Relaxed structures from a DFT study of Al on Ba's site in BaTiO3 (R3m)

They can include metastable forms and reference structures, such as a clean host or a free molecule. Learned potentials proposed many of the starting structures, and made any amorphous part.

A periodic cell (AlBa11O36Ti12, charge +1), relaxed in r2SCAN:
60
Lattice="-5.6797 6.5584 -4.6628 2.8399 8.198 4.6628 5.6797 6.5584 -4.6628" pbc="T T T"
Ba 0.031 9.856 -6.976
O 2.796 9.887 -6.993
O -2.881 9.794 -6.9
O -1.448 12.293 -6.893
O -0.018 14.781 -6.896
O 1.454 17.28 -6.891
O 1.383 12.324 -6.849
Ti -0.008 13.125 -6.004
Ti -2.748 8.254 -5.823
Ba 2.849 11.468 -4.654
O -3.142 6.559 -4.63
Ba 0.001 6.554 -4.644
O 2.799 6.551 -4.612
O -1.457 8.972 -4.577
O 1.377 9.024 -4.564
O 4.235 9.057 -4.611
O -0.024 11.406 -4.566
Ba -2.84 11.476 -4.622
O 1.483 13.997 -4.571
O 4.242 13.977 -4.573
Ba 0.016 16.379 -4.618
O 2.871 16.456 -4.574
O -1.452 13.956 -4.527
Ti 5.667 9.752 -3.609
Ti 0.074 9.82 -3.532
Ti 2.904 14.721 -3.536
Ti -2.757 4.853 -3.417
Ba 0.182 13.024 -2.462
Ba 0.028 3.237 -2.28
O -1.455 5.763 -2.313
Ba -2.864 8.177 -2.33
Ba 2.862 8.179 -2.337
O 2.873 13.106 -2.261
Ba 5.733 13.097 -2.304
O 1.368 5.762 -2.237
O -0.01 8.174 -2.224
O 1.445 10.641 -2.25
O -1.455 10.723 -2.222
O 4.231 10.674 -2.224
O 1.345 15.581 -2.217
O 4.262 15.597 -2.238
O -2.808 13.286 -2.031
O -1.55 15.465 -2.043
Ti 0.053 6.539 -1.197
Ti -2.844 11.373 -1.17
Ti 2.932 11.47 -1.197
Ti 5.742 16.267 -1.173
Al -1.846 14.191 -0.758
Ba 0.014 9.838 0.016
O -1.547 12.571 0.033
O 1.39 2.552 0.103
O -0.047 4.929 0.067
O 1.443 7.366 0.105
O 2.861 9.826 0.119
O 4.238 12.312 0.082
O 7.011 12.278 0.118
O 1.334 12.352 0.059
Ti 2.85 8.2 1.094
Ti 5.755 13.126 1.093
O 1.332 9.071 2.368

A periodic cell (AlBa11O36Ti12, charge -1), relaxed in r2SCAN:
60
Lattice="-5.6797 6.5584 -4.6628 2.8399 8.198 4.6628 5.6797 6.5584 -4.6628" pbc="T T T"
O -2.846 9.845 -6.952
Ba -0.063 9.887 -6.985
O 1.414 17.204 -6.962
O 2.851 9.805 -6.924
O -1.37 12.313 -6.937
O 1.467 12.278 -6.911
O 0.033 14.749 -6.891
Ti 2.636 8.326 -5.875
Ti 0.006 13.124 -5.948
Ti -2.967 8.166 -5.771
Al 4.721 7.051 -4.962
O -2.82 6.545 -4.605
O 3.036 6.525 -4.592
Ba -0.033 6.568 -4.627
O 4.374 8.782 -4.593
O -4.214 9.039 -4.606
O -1.389 9.023 -4.598
O 1.468 8.995 -4.619
O 0.005 11.448 -4.596
Ba 2.831 11.505 -4.609
O -1.425 13.946 -4.598
O 1.455 13.932 -4.592
O 4.292 13.916 -4.618
O 2.843 16.362 -4.59
O 1.469 18.849 -4.64
Ti -2.892 5.002 -3.533
Ti -0.11 9.899 -3.472
Ti 2.732 14.799 -3.505
Ti 2.757 4.884 -3.418
Ti 5.754 9.882 -3.432
Ba -0.016 3.279 -2.296
O -1.391 5.74 -2.277
O 1.469 5.739 -2.311
Ba -2.853 8.21 -2.294
O 0.009 8.169 -2.269
Ba 2.828 8.217 -2.268
O -1.381 10.632 -2.287
O 4.252 10.638 -2.274
O 1.448 10.656 -2.262
O -2.811 13.055 -2.302
Ba -0.017 13.134 -2.301
O 2.844 13.09 -2.258
Ba 5.66 13.115 -2.313
O -1.363 15.582 -2.305
O 1.458 15.566 -2.289
O 4.306 15.568 -2.264
Ti 2.793 11.503 -1.182
Ti -0.069 6.612 -1.136
Ti -2.849 11.638 -1.077
Ba 2.825 4.942 0.032
Ba -0.01 9.843 0.018
Ba 5.655 9.85 0.034
O -0.03 4.847 0.056
O 1.424 7.38 0.08
O 2.806 9.809 0.112
O -1.376 12.268 0.055
O 1.432 12.301 0.06
O 4.303 12.332 0.06
Ti 2.896 8.182 1.141
O 1.552 8.911 2.606

A periodic cell (AlBa11O36Ti12, atomic moments summing to 0.5 μB), relaxed in r2SCAN:
60
Lattice="-5.6797 6.5584 -4.6628 2.8399 8.198 4.6628 5.6797 6.5584 -4.6628" pbc="T T T"
Ba -0.066 9.874 -6.98
O -2.818 9.841 -6.949
O 2.863 9.817 -6.927
O -1.394 12.29 -6.867
O 1.463 12.27 -6.914
O 0.027 14.734 -6.872
O 1.433 17.201 -6.949
Ti 2.657 8.314 -5.877
Ti -0.056 13.15 -5.931
Ti -3.008 8.188 -5.776
Al 4.833 7.049 -4.972
O -2.773 6.542 -4.602
O 3.092 6.532 -4.595
Ba -0.031 6.578 -4.63
O 4.404 8.819 -4.601
O -4.176 9.026 -4.633
O -1.367 9.025 -4.587
O 1.483 8.988 -4.621
O 0.028 11.436 -4.575
Ba 2.809 11.5 -4.61
O -1.421 13.94 -4.59
O 1.46 13.927 -4.582
O 2.867 16.343 -4.589
O 1.449 18.78 -4.637
Ti -3.016 5.025 -3.538
Ti -0.122 9.905 -3.49
Ti 2.712 14.813 -3.504
Ti 2.762 4.899 -3.434
Ti 5.662 9.907 -3.435
Ba -0.036 3.288 -2.294
O -1.38 5.75 -2.262
O 1.48 5.732 -2.33
Ba -2.889 8.216 -2.304
Ba 2.822 8.21 -2.299
O -1.373 10.623 -2.295
O 4.307 10.602 -2.329
O -2.817 13.045 -2.284
Ba -0.047 13.146 -2.297
O 2.875 13.071 -2.253
Ba 5.657 13.14 -2.294
O 1.476 15.549 -2.304
O -1.349 15.595 -2.29
O 4.311 15.569 -2.259
O 0.034 8.158 -2.249
O 1.468 10.657 -2.24
Ti -0.12 6.614 -1.168
Ti 2.718 11.545 -1.15
Ti -2.92 11.615 -1.117
Ba 2.812 4.938 0.032
O -1.372 7.338 0.032
Ba -0.032 9.842 0.028
Ba 5.649 9.848 0.039
O 1.456 12.285 0.034
O 0.009 4.847 0.059
O 1.457 7.402 0.113
O 2.843 9.81 0.109
O -1.371 12.263 0.067
O 4.318 12.336 0.066
Ti 2.835 8.202 1.129
O 1.55 8.949 2.569

A periodic cell (AlBa25O78Ti26, charge +1), relaxed in r2SCAN:
130
Lattice="-2.8399 11.4772 -4.6628 -8.5196 -1.6396 -9.3255 -5.6797 6.5584 9.3255" pbc="T T T"
O -9.926 4.138 -11.584
O -9.976 9.042 -11.504
Ti -11.38 9.823 -10.656
O -8.546 3.326 -9.29
O -9.977 5.771 -9.251
Ba -8.534 8.198 -9.307
O -14.19 13.072 -9.257
O -11.387 8.174 -9.234
O -12.816 10.667 -9.248
O -9.913 10.699 -9.232
O -7.121 10.667 -9.239
Ti -11.355 6.571 -8.259
Ti -8.511 11.476 -8.264
Ti -8.543 1.498 -8.241
Ba -8.526 4.914 -7.003
Ba -11.348 9.833 -7.014
Ba -5.655 9.838 -6.975
O -8.54 0.026 -6.922
O -9.98 2.482 -6.922
O -7.078 2.5 -6.897
O -11.374 4.89 -6.896
O -5.678 4.913 -6.913
O -9.923 7.392 -6.899
O -7.125 7.394 -6.904
O -8.519 9.814 -6.907
O -12.74 12.291 -6.91
O -9.952 12.307 -6.896
Ti -11.343 3.27 -5.939
Ti -5.689 3.277 -5.932
Ti -8.492 8.214 -5.913
Ti -11.31 13.098 -5.915
Ba -8.496 1.634 -4.679
Ba -11.341 6.553 -4.664
Ba -5.675 6.563 -4.664
Ba -14.195 11.472 -4.656
Ba -8.513 11.471 -4.661
O -5.671 1.629 -4.574
O -9.894 4.11 -4.59
O -7.107 4.124 -4.574
O -4.216 4.152 -4.58
O -8.519 6.533 -4.562
O -12.781 9.033 -4.586
O -9.988 9.035 -4.565
O -7.1 9.044 -4.576
O -4.347 9 -4.57
O -11.373 11.456 -4.57
O -5.713 11.481 -4.608
O -9.949 13.94 -4.567
O -12.87 13.995 -4.596
O -15.744 14.215 -4.626
Ti -8.47 4.929 -3.591
Ti -11.359 9.845 -3.593
Ti -5.619 9.867 -3.613
Ti -2.827 4.812 -3.511
Ti -14.129 14.695 -3.427
Ba -11.182 3.181 -2.453
Ba -5.687 13.105 -2.356
Ba -5.66 3.273 -2.33
O -2.841 3.327 -2.281
Ba -14.19 8.142 -2.305
O -11.403 8.133 -2.256
Ba -8.5 8.217 -2.339
Ba -2.847 8.219 -2.349
Ba -11.359 13.103 -2.323
O -14.247 13.168 -2.338
O -12.815 15.611 -2.31
O -4.235 0.858 -2.234
O -8.495 3.24 -2.243
O -10.016 5.728 -2.223
O -7.099 5.752 -2.244
O -4.295 5.774 -2.249
O -5.7 8.172 -2.226
O -12.822 10.686 -2.249
O -9.945 10.659 -2.235
O -7.151 10.689 -2.226
O -4.279 10.664 -2.242
O -8.543 13.095 -2.226
O -12.899 5.635 -2.037
Ti -5.669 6.572 -1.26
Ti -8.527 11.483 -1.258
Ti -2.79 1.546 -1.22
Ti -11.272 6.612 -1.177
Ti -14.219 11.344 -1.178
Al -13.205 4.355 -0.764
O -11.665 4.923 0.041
Ba -8.509 4.913 0
Ba -2.859 4.917 0.002
Ba -11.366 9.845 0.009
Ba -5.686 9.836 -0.007
Ba -8.512 14.744 0.008
O -4.312 2.493 0.103
O -1.431 2.518 0.056
O -5.708 4.89 0.098
O -9.97 7.332 0.077
O -7.155 7.388 0.107
O -4.257 7.392 0.093
O -12.812 7.483 0.093
O -8.546 9.786 0.103
O -12.77 12.332 0.069
O -9.977 12.318 0.097
O -7.092 12.304 0.106
O -11.389 14.738 0.067
Ti -5.676 3.279 1.08
Ti -8.475 8.227 1.126
Ti -11.379 13.118 1.064
Ti -5.663 13.094 1.058
Ba -11.389 6.55 2.319
Ba -5.668 6.56 2.332
Ba -8.526 11.475 2.342
O -7.159 4.114 2.433
O -4.261 4.117 2.431
O -8.529 6.521 2.44
O -9.971 9.027 2.413
O -7.103 9.013 2.416
O -4.303 9.036 2.434
O -5.692 11.448 2.421
O -9.9 14.015 2.392
O -7.12 14.02 2.427
O -8.493 16.576 2.639
Ti -8.488 4.934 3.443
Ti -5.655 9.862 3.422
Ti -8.524 14.651 3.491
Ba -8.53 8.197 4.665
O -7.121 10.684 4.749
O -8.49 13.194 4.712
O -7.081 5.715 4.764
O -4.287 5.744 4.813
O -5.657 8.159 4.785
Ti -5.678 6.557 5.749
O -7.18 7.43 7.025

A periodic cell (AlBa11O36Ti12, charge +1), relaxed in r2SCAN:
60
Lattice="-5.6797 6.5584 -4.6628 2.8399 8.198 4.6628 5.6797 6.5584 -4.6628" pbc="T T T"
Ba 0.039 9.817 -6.961
O -2.857 9.832 -6.878
O 2.911 9.762 -6.891
O -1.433 12.283 -6.921
O 1.394 12.276 -6.889
O -0.018 14.757 -6.872
Ti -0.007 13.105 -6.01
Ba 2.826 11.495 -4.685
Ba 0.03 16.396 -4.683
O 2.775 6.512 -4.551
O -1.587 8.927 -4.585
O 1.334 8.994 -4.604
O -0.052 11.403 -4.609
O 1.463 13.949 -4.586
O 4.25 13.919 -4.599
O 2.847 16.351 -4.6
O 1.355 18.806 -4.557
O 4.077 9.1 -4.456
Ti 5.553 9.726 -3.635
Ti 2.867 14.723 -3.615
Ti 0.094 9.898 -3.5
Ba -2.904 8.2 -2.376
Ba 0.067 13.102 -2.389
O -1.363 15.606 -2.409
O -1.439 5.816 -2.322
Ba 2.812 8.17 -2.32
O 1.4 10.636 -2.333
O -4.142 10.747 -2.283
O 2.869 13.093 -2.268
Ba 5.759 13.117 -2.298
O 4.433 15.557 -2.268
O 1.37 5.772 -2.222
O -0.022 8.187 -2.234
O -1.436 10.739 -2.249
O 4.238 10.672 -2.231
O 1.441 15.584 -2.236
O -2.654 13.384 -1.833
Ti -0.059 6.554 -1.291
Ti 0.125 16.462 -1.264
Ti -2.8 11.493 -1.176
Ti 2.953 11.537 -1.212
Ti 5.735 16.389 -1.186
O 1.012 2.052 -0.105
O -0.555 14.625 -0.115
Ba 2.819 4.908 0.008
Ba 0.013 9.823 -0.002
O 4.22 12.282 0.042
O 1.314 12.399 0.037
Ba 2.865 14.765 -0.011
O -0.008 4.784 0.057
O 4.205 7.337 0.059
O 2.777 9.816 0.056
O 1.445 7.378 0.209
O -1.413 12.108 0.192
Ti 2.896 8.219 1.007
Ti -0.132 13.094 1.022
Ti 5.804 13.177 1.09
Ba 2.83 11.54 2.274
O 1.749 9.037 2.847
Al 3.404 8.526 3.721

A periodic cell (AlBa11O36Ti12, charge +1), relaxed in r2SCAN:
60
Lattice="-5.6797 6.5584 -4.6628 2.8399 8.198 4.6628 5.6797 6.5584 -4.6628" pbc="T T T"
Al 0.563 12.822 -8.325
O -1.097 12.282 -7.451
O 0.164 14.501 -7.436
Ba 0.004 9.759 -6.897
O 1.456 12.284 -6.855
Ti 2.995 8.107 -5.757
Ti -2.857 8.177 -5.711
Ti 0.054 13.086 -5.597
O 4.183 9.062 -4.721
Ba 0.032 6.551 -4.648
O -1.549 8.989 -4.597
O 1.356 9.054 -4.61
Ba -2.82 11.491 -4.619
O -0.083 11.509 -4.635
Ba 2.881 11.488 -4.62
O 1.332 13.956 -4.626
O 4.182 13.984 -4.617
Ba 0.007 16.4 -4.632
O -3.422 6.732 -4.501
O 2.772 16.397 -4.513
Ti 5.811 9.748 -3.575
Ti 2.95 14.823 -3.484
Ti -2.722 4.861 -3.352
Ti 0.124 9.771 -3.423
Ba 0.046 3.314 -2.353
O 2.893 3.393 -2.391
O -1.437 5.762 -2.383
O 7.019 10.573 -2.402
Ba 5.68 13.119 -2.373
O 1.469 5.802 -2.296
O -0.022 8.242 -2.328
Ba 2.936 8.163 -2.35
O 1.362 10.639 -2.337
O 4.221 10.602 -2.285
O 2.802 13.056 -2.3
O 4.213 15.551 -2.312
Ba -2.779 8.27 -2.23
Ba -0.025 13.164 -2.237
O -1.495 10.782 -2.111
O 1.285 15.546 -2.136
Ti 2.953 11.499 -1.226
Ti -2.836 11.705 -1.16
Ti 0.153 6.525 -1.139
O 1.377 2.674 -0.155
O 4.259 7.371 -0.127
O 6.899 12.222 -0.144
O -0.051 4.982 -0.04
O 1.358 7.387 -0.029
O 2.773 9.814 0.025
Ba 0.005 9.855 0.015
O 4.161 12.288 -0.015
O 1.238 12.387 -0.002
O 5.614 14.795 -0.043
O -1.846 12.733 0.163
Ti 5.843 13.076 1.104
Ti 2.838 8.326 1.231
O 4.202 9.035 2.239
O 2.778 6.545 2.273
O 1.389 9.036 2.308
O -0.035 11.503 2.29

A periodic cell (AlBa11O36Ti12, charge +1), relaxed in r2SCAN:
60
Lattice="-5.6797 6.5584 -4.6628 2.8399 8.198 4.6628 5.6797 6.5584 -4.6628" pbc="T T T"
O 1.455 12.262 -6.976
O -2.899 9.761 -6.884
O -1.374 12.168 -6.849
Ti 2.671 8.353 -5.873
Ti -0.106 13.131 -5.94
Al 5.064 7.534 -4.96
Ba -0.055 6.553 -4.658
O 1.404 8.931 -4.664
Ba 2.8 11.492 -4.651
O -1.418 13.884 -4.661
O 1.47 18.703 -4.656
O -1.498 9.012 -4.572
O 4.187 9.059 -4.634
O 0.03 11.388 -4.592
O 1.45 13.941 -4.623
O 2.893 16.304 -4.593
O 3.483 6.583 -4.531
Ti -3.015 5.013 -3.555
Ti 2.74 14.769 -3.556
Ti 2.866 4.986 -3.495
Ti -0.178 9.866 -3.52
Ti 5.631 9.974 -3.444
O 1.555 5.785 -2.396
Ba -2.934 8.182 -2.363
O -4.254 10.545 -2.404
Ba -0.025 13.08 -2.355
O -1.261 15.479 -2.432
O -1.377 5.747 -2.281
O 5.582 8.091 -2.339
O 0.01 8.152 -2.273
Ba 2.796 8.234 -2.311
O -1.383 10.604 -2.299
O 1.488 10.65 -2.27
O 4.322 10.659 -2.33
O -2.82 13.021 -2.293
O 2.87 13.081 -2.297
Ba 5.734 13.17 -2.284
O 1.456 15.554 -2.293
Ba 2.765 18.026 -2.328
O 5.662 18.002 -2.32
O 4.381 15.517 -2.25
Ti -0.124 16.298 -1.27
Ti -0.128 6.62 -1.192
Ti 2.723 11.545 -1.208
Ti -2.85 11.62 -1.116
O 0.986 1.895 -0.115
O 0.077 4.846 0.001
Ba 2.819 4.949 0.006
O -1.381 7.321 0.016
Ba -0.009 9.837 -0.005
Ba 5.68 9.852 -0.031
O -1.395 12.252 0.023
O 1.474 12.262 -0.009
O 4.403 12.436 0.032
O 0.066 14.678 0.019
O 1.456 7.443 0.123
O 2.896 9.816 0.077
Ti 2.862 8.23 1.108
Ba 2.841 11.579 2.255
O 1.749 9.048 2.611

A periodic cell (AlBa11O36Ti12, charge +1), relaxed in HSE06:
60
Lattice="-5.6797 6.5584 -4.6628 2.8399 8.198 4.6628 5.6797 6.5584 -4.6628" pbc="T T T"
Ba 0.022 9.88 -6.996
O 2.786 9.89 -6.987
O -2.89 9.759 -6.881
O 1.49 17.307 -6.868
O 1.358 12.338 -6.812
Ti -0.041 13.135 -6.046
Ti -2.742 8.247 -5.84
Ba 2.856 11.47 -4.668
O -3.121 6.547 -4.605
O 2.785 6.547 -4.612
O -1.456 8.967 -4.558
O 4.23 9.078 -4.611
Ba -2.841 11.464 -4.65
O 4.233 13.991 -4.552
Ba 0.031 16.382 -4.645
O 2.885 16.452 -4.556
O 1.35 9.037 -4.543
O -0.027 11.383 -4.54
O -1.448 13.955 -4.508
O 1.504 14.013 -4.543
Ti 5.645 9.761 -3.652
Ti 0.056 9.815 -3.568
Ti 2.907 14.739 -3.583
Ti -2.751 4.839 -3.43
Ba 0.199 13.015 -2.476
Ba -2.885 8.168 -2.355
Ba 2.843 8.194 -2.359
O -1.457 5.771 -2.296
Ba 5.735 13.095 -2.335
O 4.215 5.747 -2.223
O 1.345 5.77 -2.216
O -0.014 8.152 -2.199
O 5.645 8.219 -2.225
O -1.459 10.723 -2.196
O 1.454 10.655 -2.23
O 4.224 10.681 -2.203
O 2.87 13.087 -2.242
O 1.342 15.592 -2.194
O 4.273 15.618 -2.221
O -2.788 13.272 -2.007
O -1.528 15.461 -2.022
Ti 0.036 6.538 -1.246
Ti -2.824 11.376 -1.184
Ti 2.933 11.47 -1.244
Ti 5.732 16.266 -1.219
Al -1.8 14.17 -0.76
Ba 0.043 9.824 -0.007
Ba 2.853 14.741 -0.002
O 1.37 2.567 0.118
O -0.05 4.91 0.083
O 1.469 7.36 0.127
O 2.879 9.802 0.142
O 4.249 12.312 0.091
O 6.988 12.285 0.133
O 1.322 12.358 0.096
O -1.526 12.566 0.064
Ti 5.738 13.141 1.037
Ti 2.863 8.186 1.069
O 1.315 9.082 2.377
Ba 2.878 11.429 2.356

A periodic cell (AlBa11O36Ti12, net moment 1 μB), relaxed in HSE06:
60
Lattice="-5.6797 6.5584 -4.6628 2.8399 8.198 4.6628 5.6797 6.5584 -4.6628" pbc="T T T"
Ba -0.083 9.874 -6.988
O -2.805 9.835 -6.948
O 2.856 9.802 -6.918
O 1.466 12.271 -6.907
O 1.446 17.192 -6.944
O -1.373 12.291 -6.833
O 0.034 14.717 -6.844
Ti -0.039 13.141 -5.97
Ti 2.65 8.318 -5.891
Ti -3.029 8.219 -5.798
Al 4.826 7.048 -4.977
O -2.772 6.526 -4.595
O 3.095 6.514 -4.572
Ba -0.046 6.58 -4.632
O 4.42 8.823 -4.581
O -4.15 9.034 -4.634
O -1.334 9.026 -4.576
O 1.502 8.98 -4.616
O 0.045 11.424 -4.561
Ba 2.807 11.511 -4.62
O 1.478 13.925 -4.568
O -1.444 13.959 -4.554
O 2.876 16.322 -4.576
O 1.456 18.75 -4.641
Ti -3.04 5.033 -3.573
Ti -0.135 9.92 -3.512
Ti 2.693 14.829 -3.518
Ti 2.725 4.896 -3.444
Ti 5.646 9.934 -3.443
Ba -0.057 3.299 -2.302
O 1.499 5.726 -2.331
Ba -2.89 8.235 -2.317
Ba 2.823 8.204 -2.306
O -1.351 10.615 -2.297
O 4.316 10.589 -2.336
O -2.83 13.025 -2.271
Ba 5.649 13.146 -2.297
Ba -0.071 13.154 -2.327
O 1.487 15.539 -2.304
O -1.333 15.621 -2.271
O -1.356 5.76 -2.244
O 0.041 8.142 -2.235
O 1.487 10.659 -2.229
O 2.879 13.048 -2.235
O 4.318 15.571 -2.246
Ti -0.143 6.64 -1.186
Ti 2.68 11.557 -1.167
Ti -2.957 11.62 -1.147
Ba 2.815 4.944 0.026
O -1.358 7.33 0.032
Ba -0.04 9.845 0.008
Ba 5.64 9.844 0.021
O 1.455 12.284 0.028
O 0.014 4.819 0.078
O 1.465 7.407 0.132
O 2.84 9.806 0.129
O -1.358 12.269 0.073
O 4.338 12.34 0.084
Ti 2.828 8.207 1.083
O 1.53 8.961 2.58

A periodic cell (AlBa11O36Ti12, net moment 1 μB), relaxed in HSE06:
60
Lattice="-5.6797 6.5584 -4.6628 2.8399 8.198 4.6628 5.6797 6.5584 -4.6628" pbc="T T T"
Ba 0.043 9.873 -6.951
O 2.794 9.895 -7.008
O 1.469 17.322 -6.882
O 1.431 12.311 -6.832
Ti 0.07 13.084 -5.873
Ti -2.728 8.259 -5.826
O -3.141 6.567 -4.646
Ba 0.012 6.554 -4.644
O 2.782 6.553 -4.62
O -1.499 8.943 -4.602
O 1.37 9.022 -4.561
O 4.218 9.077 -4.62
Ba -2.827 11.446 -4.621
Ba 2.879 11.468 -4.642
O 4.225 14.019 -4.558
Ba 0.03 16.401 -4.632
O 2.874 16.474 -4.55
O -0.038 11.377 -4.544
O -1.441 13.957 -4.52
O 1.5 14.03 -4.547
Ti 2.912 14.744 -3.556
Ti 3.016 4.978 -3.493
Ti 5.651 9.644 -3.548
Ti 0.144 9.815 -3.478
Ti -2.77 4.845 -3.41
Ba 0.211 12.996 -2.459
Ba 0.03 3.223 -2.275
O 2.77 3.218 -2.251
O 4.157 5.701 -2.278
O -1.45 5.776 -2.33
O 1.354 5.77 -2.256
Ba -2.862 8.168 -2.347
Ba 2.878 8.181 -2.328
O 5.655 8.312 -2.291
O 1.392 10.606 -2.282
O 2.855 13.102 -2.262
Ba 5.738 13.097 -2.312
O -0.023 8.188 -2.24
O -1.479 10.731 -2.19
O 4.209 10.698 -2.233
O 1.334 15.587 -2.215
O 4.26 15.614 -2.221
O -1.563 15.461 -2.053
O -2.806 13.274 -2.026
Ti 0.051 6.476 -1.209
Ti -2.839 11.375 -1.172
Ti 2.995 11.535 -1.166
Ti 5.742 16.238 -1.167
Al -1.82 14.181 -0.786
O -0.059 5.022 -0.002
Ba 0.035 9.823 0.003
O 4.162 12.275 0.032
O -1.55 12.581 0.047
O 1.364 2.589 0.102
O 1.475 7.371 0.118
O 2.862 9.798 0.13
O 6.983 12.274 0.126
O 1.303 12.353 0.061
Ti 2.866 8.195 1.072
O 1.307 9.074 2.38

A periodic cell (AlBa11O36Ti12, charge -1), relaxed in HSE06:
60
Lattice="-5.6797 6.5584 -4.6628 2.8399 8.198 4.6628 5.6797 6.5584 -4.6628" pbc="T T T"
Ba -0.086 9.88 -6.99
O 2.839 9.792 -6.905
O -1.363 12.297 -6.857
O 1.464 12.278 -6.905
O 0.042 14.742 -6.864
O 1.427 17.208 -6.935
Ti 0.022 13.12 -6.011
Ti 2.634 8.321 -5.883
Al 4.783 7.07 -5.004
O -2.804 6.523 -4.579
O 3.102 6.512 -4.565
Ba -0.047 6.558 -4.638
O 4.419 8.802 -4.588
O -1.351 9.019 -4.579
O 1.498 8.967 -4.606
O -4.215 9.09 -4.565
O 0.039 11.414 -4.564
Ba 2.84 11.507 -4.636
O 1.472 13.928 -4.573
O 4.296 13.913 -4.609
O 2.858 16.332 -4.576
O 1.46 18.786 -4.63
Ti -0.142 9.907 -3.501
Ti 5.81 9.879 -3.489
Ti 2.716 14.822 -3.54
Ti 2.746 4.874 -3.434
Ba -0.041 3.311 -2.318
O 2.822 3.3 -2.257
O 1.453 5.766 -2.288
Ba -2.855 8.212 -2.312
Ba 2.836 8.212 -2.312
O -1.366 10.614 -2.307
O -2.815 13.035 -2.261
Ba -0.035 13.136 -2.337
Ba 5.643 13.12 -2.323
O 1.463 15.54 -2.306
O -1.364 15.609 -2.282
O -1.373 5.756 -2.245
O 0.023 8.157 -2.235
O 1.462 10.664 -2.226
O 4.207 10.658 -2.227
O 2.844 13.063 -2.231
O 4.302 15.573 -2.239
Ti 2.788 11.503 -1.252
Ti -0.091 6.598 -1.197
Ti -0.169 16.367 -1.153
Ti -2.908 11.653 -1.108
Ba 2.825 4.957 0.018
Ba -0.024 9.838 -0.008
Ba 5.647 9.846 0.009
O -0.015 4.866 0.082
O 1.459 7.4 0.129
O 4.231 7.409 0.109
O 2.818 9.801 0.147
O -1.386 12.246 0.055
O 1.405 12.308 0.075
O 4.322 12.347 0.095
Ti -0.09 13.181 1.049
Ti 2.852 8.206 1.081
O 1.518 8.946 2.58

A periodic cell (AlBa11O36Ti12, charge +1), relaxed in DD-RSH-CAM:
60
Lattice="-5.6797 6.5584 -4.6628 2.8399 8.198 4.6628 5.6797 6.5584 -4.6628" pbc="T T T"
Ba 0.019 9.88 -6.989
O 2.78 9.894 -6.989
O -2.89 9.749 -6.869
O 1.501 17.314 -6.855
O 1.346 12.344 -6.812
Ti -0.054 13.143 -6.059
Ti -2.742 8.242 -5.84
Ba 2.842 11.474 -4.677
O -3.123 6.539 -4.61
O 2.777 6.547 -4.614
O -1.458 8.965 -4.551
O 4.218 9.081 -4.613
Ba 0.027 16.39 -4.645
O 1.339 9.032 -4.532
O -0.036 11.369 -4.533
O -1.447 13.953 -4.516
O 1.521 14.031 -4.53
O 4.24 13.993 -4.546
O 2.892 16.457 -4.549
Ti 5.631 9.76 -3.668
Ti 0.044 9.813 -3.569
Ti 2.92 14.752 -3.586
Ti -2.749 4.838 -3.437
Ba 0.21 13.008 -2.493
Ba -2.893 8.174 -2.35
Ba 2.834 8.194 -2.358
O -1.463 5.776 -2.293
Ba 5.737 13.091 -2.334
O 1.333 5.771 -2.215
O 4.213 5.751 -2.226
O -0.016 8.146 -2.195
O 5.639 8.218 -2.229
O -1.456 10.72 -2.189
O 1.47 10.66 -2.223
O 4.225 10.68 -2.207
O 2.875 13.079 -2.24
O 1.344 15.596 -2.186
O 4.279 15.617 -2.218
O -2.769 13.266 -2.008
O -1.513 15.448 -2.023
Ti 0.025 6.537 -1.253
Ti -2.814 11.378 -1.187
Ti 2.943 11.474 -1.25
Ti 5.736 16.264 -1.222
Al -1.786 14.163 -0.776
Ba 2.828 4.904 0.011
Ba 0.047 9.827 -0.008
Ba 2.848 14.736 -0.007
O 1.361 2.566 0.122
O -0.057 4.904 0.085
O 1.476 7.365 0.134
O 2.881 9.793 0.146
O 4.257 12.316 0.095
O 6.99 12.288 0.139
O 1.321 12.36 0.103
O -1.517 12.572 0.06
Ti 5.741 13.145 1.029
Ti 2.871 8.184 1.065
O 1.312 9.081 2.381
Ba 2.875 11.427 2.353

A periodic cell (AlBa11O36Ti12, net moment 1 μB), relaxed in DD-RSH-CAM:
60
Lattice="-5.6797 6.5584 -4.6628 2.8399 8.198 4.6628 5.6797 6.5584 -4.6628" pbc="T T T"
Ba -0.094 9.876 -6.992
O -2.808 9.836 -6.942
O 2.845 9.802 -6.921
O 1.467 12.274 -6.917
O 1.446 17.19 -6.942
O -1.362 12.296 -6.822
O 0.038 14.71 -6.834
Ti -0.02 13.135 -5.977
Ti 2.643 8.324 -5.901
Ti -3.033 8.219 -5.8
Al 4.805 7.06 -4.976
O 1.459 18.744 -4.653
O -2.776 6.522 -4.595
O 3.096 6.507 -4.566
Ba -0.052 6.582 -4.629
O 4.424 8.823 -4.578
O -4.143 9.033 -4.646
O -1.329 9.028 -4.575
O 1.502 8.979 -4.625
O 0.046 11.421 -4.558
Ba 2.809 11.513 -4.616
O 1.482 13.925 -4.564
O 2.876 16.313 -4.574
Ti -3.05 5.036 -3.581
Ti -0.134 9.921 -3.513
Ti 2.694 14.828 -3.517
Ti 2.729 4.896 -3.437
Ti 5.65 9.932 -3.44
Ba -0.064 3.303 -2.301
O 1.512 5.719 -2.331
Ba -2.886 8.24 -2.319
Ba 2.827 8.206 -2.311
O -1.345 10.612 -2.308
O 4.334 10.582 -2.338
O -2.837 13.019 -2.273
Ba 5.643 13.147 -2.297
Ba -0.073 13.153 -2.328
O 1.492 15.532 -2.318
O -1.334 15.626 -2.272
O -1.351 5.764 -2.238
O 0.045 8.136 -2.233
O 1.496 10.663 -2.224
O 2.878 13.041 -2.227
O 4.315 15.576 -2.248
Ti -0.145 6.641 -1.187
Ti 2.677 11.558 -1.162
Ti -2.962 11.622 -1.147
Ba 2.813 4.945 0.031
O -1.349 7.326 0.027
Ba -0.042 9.845 -0.001
Ba 5.635 9.851 0.026
O 1.454 12.283 0.022
O 0.014 4.812 0.085
O 1.466 7.413 0.135
O 4.226 7.408 0.116
O 2.833 9.803 0.134
O -1.358 12.272 0.07
O 4.341 12.348 0.094
Ti 2.83 8.205 1.081
O 1.513 8.968 2.593
